Computed properties of BiSbTe4 (P-6m2)

BiSbTe4 was built from BiTaTe4 (P-6m2; itself made from WS2 by substitution) by replacing Ta by Sb.

Method
We optimised the atoms and lattice with plane-wave PBE+D3(BJ) in GPAW, keeping the symmetry.

Computing times, on virtual CPUs of a shared server
Method | k-points | One run
PBE+D3(BJ) (GPAW) | 12×12×3 | 2.2 min on 2 CPUs
r2SCAN (VASP) | 12×12×3 | not given
One run is the wall time to compute the 6-atom cell from scratch, at fixed geometry with those k-points, plus any analysis of its bands, orbitals and charges, which differs between methods.

The cell's proportions changed by 22% as it relaxed. A machine-learned potential finds that this structure, once disturbed, distorts and gains at least 20 meV per atom. The density of states is a broadened average over interpolated bands, and can be 20% or more from the value at the Fermi level itself.

Properties
Property | PBE+D3(BJ)
Formation energy (eV/atom) | 0.048
Volume per atom (Å³) | 30.80
Density of states at E_F (states/eV per atom) | 0.70

It has no band gap in PBE+D3(BJ), and the states at the Fermi level are mainly Te p.

Stability
In PBE+D3(BJ) it is unstable against its elements.

Structure
The crystal is hexagonal (P-6m2). Its primitive cell in POSCAR format:
BiSbTe4
1.0
4.0459 0 0
-2.023 3.5039 0
0 0 13.0357
Te Sb Bi
4 1 1
Direct
0 0 0.339
0.3333 0.6667 0.8463
0 0 0.661
0.3333 0.6667 0.1537
0 0 0
0.3333 0.6667 0.5